Crystal record: MgSn5Se6 (Cmm2)

This crystal was modelled from CdSn5O6 (Cmm2; itself made from SnO by substitution) by replacing O by Se, then replacing Cd by Mg.

Method
Structure relaxed by LDA in a DFT program. Relaxed separately: the machine-learned potential PET-MAD-S 1.6.

Computing times, on virtual CPUs of a shared Intel Xeon (Granite Rapids) server
Method | k-points | One run
LDA | 4×4×8 | 3.7 min on 2 CPUs
HSE06 | 3×3×4 | 5.1 min on 4 CPUs
PET-MAD-S 1.6 | n/a | under 1 s on 1 CPU
One run is the wall time to compute the 12-atom cell from scratch, at fixed geometry with those k-points, plus any analysis of its bands, orbitals and charges, which differs between methods.

A machine-learned potential finds that this structure, once disturbed, distorts and gains at least 89 meV per atom.

Properties
Method | Formation energy (eV/atom) | Volume per atom (Å³)
LDA | −0.401 | 25.54
PET-MAD-S 1.6 | −0.409 | 28.06

It has no band gap in LDA. r2SCAN in a DFT program has no result, as it relaxes the crystal to another structure.

Stability
At 0 K, PET-MAD-S 1.6 finds it unstable, with imaginary vibration at the zone centre (down to 48i cm⁻¹).

Structure
data_MgSn5Se6
_symmetry_space_group_name_H-M 'Cmm2'
_symmetry_Int_Tables_number 35
_cell_length_a 7.317
_cell_length_b 21.481
_cell_length_c 3.899
_cell_angle_alpha 90
_cell_angle_beta 90
_cell_angle_gamma 90
loop_
_atom_site_label
_atom_site_fract_x
_atom_site_fract_y
_atom_site_fract_z
Se1 0.25 0.25 0.2819
Se2 0.2465 0.0831 0.8222
Mg1 0 0.5 0.792
Sn1 0 0.3587 0.296
Sn2 0 0.1927 0.7885
Sn3 0 0 0.1867

Mg has 4 Se at 2.58 Å.